Computed properties of MnCoGaAl (P4mm)

The starting structure is that of RuGa (Pm-3m), with Ru replaced by equal parts of Mn and Co and half of the Ga replaced by Al in one ordered arrangement.

How was it computed?
PBE: plane-wave DFT (our DFT code), gave the structure
PET-OMat-S: machine-learned potential, relaxed for itself
r2SCAN: meta-GGA DFT (VASP), at the PBE geometry

Computing times, on virtual CPUs of a shared Intel Xeon (Granite Rapids) server
Method | k-points | One run
PBE (our DFT code) | 13×13×6 | 2 min on 1 CPU
r2SCAN (VASP) | 13×13×6 | not given
PET-OMat-S | n/a | under 1 s on 1 CPU
One run is the wall time to compute the 4-atom cell from scratch, at fixed geometry with those k-points, plus any analysis of its bands, orbitals and charges, which differs between methods.

The density of states is a broadened average over interpolated bands, and can be 20% or more from the value at the Fermi level itself. The formation energy's elemental references include antiferromagnetic fcc Mn. The Fermi velocity is from interpolated bands, which at times puts it 10 to 20% too low. The spins were started parallel, and another order may lie lower.

Where are the atoms?
The crystal is tetragonal (P4mm). Its primitive cell in JSON:
{"lattice_angstrom": [[2.8037, 0.0, 0.0], [0.0, 2.8037, 0.0], [0.0, 0.0, 6.3711]], "species": ["Al", "Mn", "Co", "Ga"], "fractional": [[0.0, 0.0, 0.5177], [0.5, 0.5, 0.2498], [0.5, 0.5, 0.7487], [0.0, 0.0, 0.9839]]}

What is known of its stability?
At 0 K, PBE finds no imaginary vibration at the zone centre.

What does the calculation predict?
Property | PBE | PET-OMat-S | r2SCAN
Formation energy (eV/atom) | −0.313 | −0.318 | n/a
Spin moment per atom (μB) | 0.57 | n/a | 0.63
Volume per atom (Å³) | 12.52 | 12.51 | n/a
Bulk modulus (GPa) | n/a | 146 | n/a
Density of states at E_F (states/eV per atom) | 0.43 | n/a | 0.38
Highest phonon at Γ (cm⁻¹) | 333 | 333 | n/a
Mean Fermi velocity (10⁵ m/s) | 4.3 | n/a | 4.8

It has no band gap in PBE, and the states at the Fermi level are mainly Mn d and Co d.